Relaxed structures: SrNi2V2O8

One point defect at a time was put into SrNi2V2O8: V vacancy; Ni vacancy; V-on-Sr antisite. The perfect cell has 52 atoms. Its lattice was held, and the atoms relaxed.

SrNi2V2O8 (R-3), spin-polarized, relaxed in r2SCAN:
{"group": "R-3", "cell": {"a": 4.968, "c": 21.565}, "sites": [["Ni", "6c", 0, 0, 0.1701], ["O", "6c", 0, 0, 0.3446], ["O", "18f", 0.0062, 0.325, 0.112], ["Sr", "3a", 0, 0, 0], ["V", "6c", 0, 0, 0.4214]]}

SrNi2V2O8 (R-3), spin-polarized, relaxed in PBEsol:
{"group": "R-3", "cell": {"a": 4.917, "c": 21.52}, "sites": [["Ni", "6c", 0, 0, 0.1696], ["O", "6c", 0, 0, 0.3448], ["O", "18f", 0.0008, 0.321, 0.1128], ["Sr", "3a", 0, 0, 0], ["V", "6c", 0, 0, 0.422]]}

A neutral V vacancy in SrNi2V2O8 (R-3), 52-atom cell, spin-polarized, relaxed in r2SCAN:
51
Lattice="4.9678 -2.8682 7.1885 0 -5.7364 -7.1885 4.9678 2.8682 -7.1885" pbc="T T T"
Ni 4.914 -2.86 -10.68
O 4.14 -4.347 -9.611
O 6.645 -2.871 -9.564
O 3.949 -1.632 -9.647
V 2.465 -4.269 -9.103
V 7.434 -4.339 -9.092
O 2.521 -4.227 -7.456
Sr 4.964 2.483 -7.55
O 7.398 -4.364 -7.433
Sr 4.858 -5.687 -7.132
Sr 7.588 -1.715 -7.092
O 4.91 -2.719 -6.882
V 4.93 -2.827 -5.225
O 8.296 -5.786 -4.782
O 5.716 -4.308 -4.783
O 5.746 1.499 -4.768
O 3.345 -5.741 -4.726
O 0.793 -4.339 -4.658
O 3.295 -2.803 -4.656
O 8.256 -2.79 -4.717
O 5.867 -1.454 -4.682
O 3.274 -0.034 -4.699
Ni 2.462 -4.311 -3.558
Ni 7.469 -4.304 -3.615
Ni 4.954 0.004 -3.625
Ni 4.948 -5.723 -3.54
Ni 2.445 -1.382 -3.49
Ni 7.461 -1.415 -3.511
O 8.992 -1.234 -2.556
O 1.569 -2.871 -2.52
O 6.569 -0.023 -2.453
O 4.119 -7.179 -2.425
O 6.59 -5.706 -2.423
O 6.595 -2.919 -2.405
O 1.562 0.053 -2.398
O 4.057 -4.27 -2.334
O 4.136 -1.371 -2.349
V 4.937 -2.84 -1.861
O 1.198 -2.877 -1.255
Sr 7.428 -4.317 -0.179
O 4.987 -2.833 -0.212
O 7.669 -1.606 0.216
O 4.969 -5.73 0.346
O 2.468 -1.261 0.258
V 7.478 -1.469 1.872
V 2.441 -1.383 1.906
V 4.989 -5.749 2.006
O 3.216 -2.878 2.342
O 5.798 -1.366 2.337
O 5.853 -4.306 2.439
Ni 4.907 -2.867 3.512

A neutral V vacancy in SrNi2V2O8 (R-3), 52-atom cell, spin-polarized, relaxed in PBEsol (doubtful):
51
Lattice="4.9168 -2.8387 7.1732 0 -5.6774 -7.1732 4.9168 2.8387 -7.1732" pbc="T T T"
Ni 4.832 -2.839 -10.691
O 3.885 -1.654 -9.728
O 4.112 -4.282 -9.643
O 6.577 -2.812 -9.528
V 7.372 -4.284 -9.071
V 2.432 -4.217 -9.121
O 5.785 0.005 -8.573
Sr 4.934 2.348 -7.556
O 2.512 -4.167 -7.469
O 7.402 -4.277 -7.41
Sr 4.756 -5.61 -7.159
O 4.822 -2.663 -6.886
V 4.858 -2.788 -5.221
O 3.319 -5.654 -4.752
O 8.19 -5.748 -4.812
O 5.668 -4.281 -4.804
O 8.135 -2.794 -4.708
O 5.774 -1.408 -4.673
O 5.663 1.504 -4.699
O 3.231 -2.781 -4.598
O 3.243 -0.068 -4.626
O 0.774 -4.306 -4.542
Ni 7.347 -4.284 -3.664
Ni 4.894 -5.66 -3.59
Ni 4.908 0.009 -3.6
Ni 2.425 -4.261 -3.517
Ni 7.368 -1.402 -3.489
Ni 2.431 -1.395 -3.406
O 4.111 -7.106 -2.519
O 6.506 -5.626 -2.493
O 8.918 -1.134 -2.55
O 4.057 -4.269 -2.385
O 6.561 -2.895 -2.417
O 4.117 -1.313 -2.36
O 1.54 0.019 -2.377
O 6.455 -0.002 -2.404
O 1.905 -2.841 -2.241
V 4.895 -2.813 -1.881
Sr 7.486 -4.271 -0.343
O 4.91 -2.799 -0.228
Sr 2.605 -4.454 0.049
O 7.639 -1.697 0.201
O 2.406 -1.313 0.255
O 4.989 -5.564 0.42
V 7.393 -1.514 1.858
V 2.412 -1.37 1.916
V 4.923 -5.671 2.076
O 3.189 -2.861 2.368
O 5.701 -1.421 2.356
O 5.753 -4.238 2.666
Ni 4.843 -2.807 3.536

A neutral Ni vacancy in SrNi2V2O8 (R-3), 52-atom cell, spin-polarized, relaxed in r2SCAN:
{"group": "R3", "cell": {"a": 9.936, "c": 21.565}, "sites": [["Ni", "3a", 0, 0, 0.1703], ["Ni", "9b", 0.1672, 0.3344, 0.1638], ["Ni", "9b", 0.1722, 0.8275, 0.5023], ["O", "3a", 0, 0, 0.346], ["O", "3a", 0, 0, 0.6545], ["O", "9b", 0, 0.83, 0.8924], ["O", "9b", 0.0033, 0.3337, 0.5488], ["O", "9b", 0.007, 0.833, 0.2224], ["O", "9b", 0.0098, 0.1719, 0.4463], ["O", "9b", 0.0131, 0.6744, 0.451], ["O", "9b", 0.1546, 0.479, 0.4392], ["O", "9b", 0.1548, 0.3367, 0.9878], ["O", "9b", 0.1571, 0.818, 0.6789], ["O", "9b", 0.1613, 0.0013, 0.1124], ["O", "9b", 0.1681, 0.6711, 0.2209], ["Sr", "3a", 0, 0, 0.9943], ["Sr", "9b", 0.1669, 0.3356, 0.3353], ["V", "3a", 0, 0, 0.4226], ["V", "3a", 0, 0, 0.5777], ["V", "9b", 0.1661, 0.3343, 0.7553], ["V", "9b", 0.1664, 0.8324, 0.9113]]}

A neutral Ni vacancy in SrNi2V2O8 (R-3), 52-atom cell, spin-polarized, relaxed in PBEsol:
{"group": "R3", "cell": {"a": 9.834, "c": 21.52}, "sites": [["Ni", "3a", 0, 0, 0.1698], ["Ni", "9b", 0.1669, 0.3342, 0.1643], ["Ni", "9b", 0.1714, 0.8281, 0.5021], ["O", "3a", 0, 0, 0.3462], ["O", "3a", 0, 0, 0.6547], ["O", "9b", 0.0017, 0.161, 0.1136], ["O", "9b", 0.0019, 0.3382, 0.2151], ["O", "9b", 0.0077, 0.1733, 0.4471], ["O", "9b", 0.0097, 0.8363, 0.2213], ["O", "9b", 0.0118, 0.6761, 0.4513], ["O", "9b", 0.156, 0.3374, 0.9877], ["O", "9b", 0.1565, 0.4795, 0.4398], ["O", "9b", 0.1589, 0.8191, 0.6789], ["O", "9b", 0.1645, 0.6682, 0.5582], ["O", "9b", 0.1662, 0.6716, 0.2203], ["Sr", "3a", 0, 0, 0.9925], ["Sr", "9b", 0.1651, 0.3361, 0.3359], ["V", "3a", 0, 0, 0.4232], ["V", "3a", 0, 0, 0.5775], ["V", "9b", 0.1664, 0.8317, 0.9107], ["V", "9b", 0.1665, 0.3347, 0.7558]]}

A neutral V-on-Sr antisite in SrNi2V2O8 (R-3), 52-atom cell, spin-polarized, relaxed in r2SCAN:
52
Lattice="4.9678 -2.8682 7.1885 0 -5.7364 -7.1885 4.9678 2.8682 -7.1885" pbc="T T T"
Ni 4.979 -2.86 -10.71
O 4.102 -4.365 -9.715
O 6.675 -2.83 -9.62
O 4.103 -1.398 -9.593
V 2.463 -4.332 -9.113
V 7.422 -4.297 -9.123
V 4.994 0.03 -9.078
O 2.637 -4.295 -7.468
O 7.331 -4.269 -7.414
O 4.962 -0.102 -7.433
Sr 4.845 -5.729 -7.202
Sr 2.67 -1.547 -7.244
Sr 7.378 -1.299 -7.174
O 4.991 -2.881 -6.93
V 8.928 -5.221 -6.792
V 5.008 -2.884 -5.273
O 3.276 -0.042 -4.871
O 3.39 -5.748 -4.785
O 8.376 -5.667 -4.845
O 5.781 -4.349 -4.752
O 3.348 -2.815 -4.765
O 5.881 -1.461 -4.784
O 5.79 1.498 -4.78
O 8.297 -2.808 -4.742
O 0.82 -4.287 -4.61
Ni 4.967 -0.008 -3.709
Ni 2.536 -4.289 -3.628
Ni 7.471 -4.28 -3.632
Ni 2.503 -1.442 -3.564
Ni 4.985 -5.756 -3.53
Ni 7.469 -1.423 -3.523
O 9.167 -1.413 -2.472
O 1.637 0.007 -2.521
O 4.105 -7.241 -2.422
O 6.676 -5.706 -2.419
O 4.126 -4.298 -2.401
O 1.702 -2.911 -2.379
O 6.66 -2.918 -2.408
O 4.218 -1.417 -2.415
O 6.55 0.041 -2.442
V 5.005 -2.884 -1.884
O 5.037 -2.914 -0.229
O 2.609 -1.508 0.239
O 7.611 -1.218 0.199
O 4.856 -6.175 0.275
V 4.981 -5.794 1.917
V 2.479 -1.409 1.88
V 7.503 -1.416 1.857
O 5.87 -4.349 2.288
O 3.255 -2.875 2.437
O 5.847 -1.377 2.356
Ni 4.984 -2.883 3.496

A neutral V-on-Sr antisite in SrNi2V2O8 (R-3), 52-atom cell, spin-polarized, relaxed in PBEsol:
52
Lattice="4.9168 -2.8387 7.1732 0 -5.6774 -7.1732 4.9168 2.8387 -7.1732" pbc="T T T"
Ni 4.931 -2.828 -10.677
O 4.068 -4.313 -9.719
O 6.608 -2.785 -9.601
O 4.059 -1.4 -9.581
V 2.425 -4.289 -9.114
V 7.363 -4.254 -9.13
V 4.943 0.045 -9.08
O 2.625 -4.239 -7.463
O 7.245 -4.236 -7.384
O 4.908 -0.102 -7.427
Sr 2.716 -1.565 -7.25
Sr 4.75 -5.665 -7.189
Sr 7.255 -1.22 -7.163
O 4.954 -2.851 -6.911
V 8.687 -5.133 -6.633
V 4.967 -2.856 -5.244
O 3.264 -0.09 -4.854
O 3.359 -5.66 -4.77
O 8.273 -5.579 -4.781
O 5.833 -1.422 -4.757
O 5.697 1.488 -4.751
O 5.747 -4.318 -4.717
O 3.302 -2.802 -4.732
O 8.203 -2.796 -4.707
O 0.834 -4.256 -4.544
Ni 4.911 -0.01 -3.695
Ni 2.522 -4.242 -3.596
Ni 7.388 -4.226 -3.596
Ni 2.485 -1.43 -3.576
Ni 4.936 -5.701 -3.549
Ni 7.399 -1.403 -3.538
O 1.611 -0.019 -2.556
O 4.077 -7.154 -2.503
O 9.061 -1.371 -2.507
O 6.484 0.03 -2.479
O 6.588 -5.624 -2.425
O 4.088 -4.268 -2.406
O 1.711 -2.871 -2.381
O 6.627 -2.866 -2.41
O 4.163 -1.384 -2.417
V 4.962 -2.849 -1.88
O 4.99 -2.879 -0.22
O 2.57 -1.478 0.238
O 7.625 -1.134 0.199
O 4.778 -6.301 0.3
V 4.937 -5.755 1.926
V 2.443 -1.384 1.886
V 7.43 -1.427 1.866
O 5.82 -4.298 2.269
O 5.761 -1.371 2.335
O 3.229 -2.865 2.417
Ni 4.935 -2.852 3.458
